Crystal record: Al2ClBr5 (Pm)

This crystal was derived from B2ClBr5 (Pm) by replacing B by Al.

Method
HSE06+D3: hybrid DFT (VASP), gave the structure
G0W0@r2SCAN: many-body GW (VASP), at the HSE06+D3 geometry
r2SCAN+D3(BJ): meta-GGA DFT (VASP), relaxed for itself

Computing times, on virtual CPUs of a shared AMD EPYC server
Method | k-points | One run
HSE06+D3 (VASP) | 3×3×3 | not given
r2SCAN+D3(BJ) (VASP) | 4×4×4 | not given
TASK (GPAW) | 4×4×4 | 7.2 min on 2 CPUs
r2SCANh (VASP) | 3×2×3 | not given
G0W0@r2SCAN (VASP) | 2×2×2 | not given
evGW0@r2SCAN (VASP) | 2×2×2 | not given
G0W0+BSE (VASP) | 4×3×4 | not given
One run is the wall time to compute the 8-atom cell from scratch, at fixed geometry with those k-points, plus any analysis of its bands, orbitals and charges, which differs between methods. Semilocal runs correct the energies, forces and stresses of HSE06+D3 (VASP) for a coarse k-mesh, and a single run's time leaves them out. The time of a method with +BSE in its name includes its semilocal bands and screening, but not the run whose gap it borrows.

The G0W0@r2SCAN gap is rough, as its basis and k-mesh aren't fully converged. The formation energy's elemental references include the Br2 molecule. HSE06+D3 (VASP): In tests on layered crystals, this functional mostly had a layer's own lattice within 1%, but put the layers 2 to 3% too far apart. The HSE06+D3 k-mesh is coarse, which can put its gap about 0.05 eV off.

Structure
The crystal is monoclinic (Pm). Its primitive cell in fractional coordinates:
a, b, c = 6.955, 7.099, 6.97 Å; α, β, γ = 90°, 119.7°, 90°
Al 0.0059 0 0.0021
Al 0.6668 0.5 0.331
Cl 0.9669 0.5 0.3353
Br 0.6835 0 0.9975
Br 0.3196 0 0.3244
Br 0.0129 0 0.6863
Br 0.6595 0.5 0.6464
Br 0.3519 0.5 0.0096

Properties
Method | Band gap (eV) | Formation energy (eV/atom) | Volume per atom (Å³) | Harmonic-mean electron mass (m_e)
HSE06+D3 | 5.10 | n/a | 37.37 | n/a
G0W0@r2SCAN | 6.85 | n/a | n/a | n/a
r2SCAN+D3(BJ) | 4.38 | −1.367 | 32.59 | 0.447

In HSE06+D3 the gap is indirect; the valence edge is mainly Br p; the conduction edge is mainly Al s, Br p and Br s. The self-consistent evGW0@r2SCAN in the program VASP gives a band gap of 7.12 eV. Local-orbital PBEsol+D3(BJ) in the program SIESTA disagrees on the harmonic-mean electron mass, giving 0.615 m_e. Excitons were added by the Bethe-Salpeter equation (G0W0+BSE, in VASP), on PBEsol bands moved rigidly to the gap of G0W0@r2SCAN. In tests, such excitons' binding energies lay up to 35% above those of published calculations. The ions are held still. In a polar crystal their screening weakens the real binding, at times severalfold if it is well under 1 eV. The equation's k-mesh and limited bands can put its refractive index 5% off, or 10% near the absorption edge. Too narrow a borrowed gap puts the excitons too low by as much, and an index too high. In G0W0+BSE, the lowest direct exciton's binding energy is 1.73 eV, the lowest bright exciton's energy is 5.89 eV and the mean refractive index at 589 nm is 1.70. The binding energy counts from the smallest direct gap, and that exciton is dark or weak.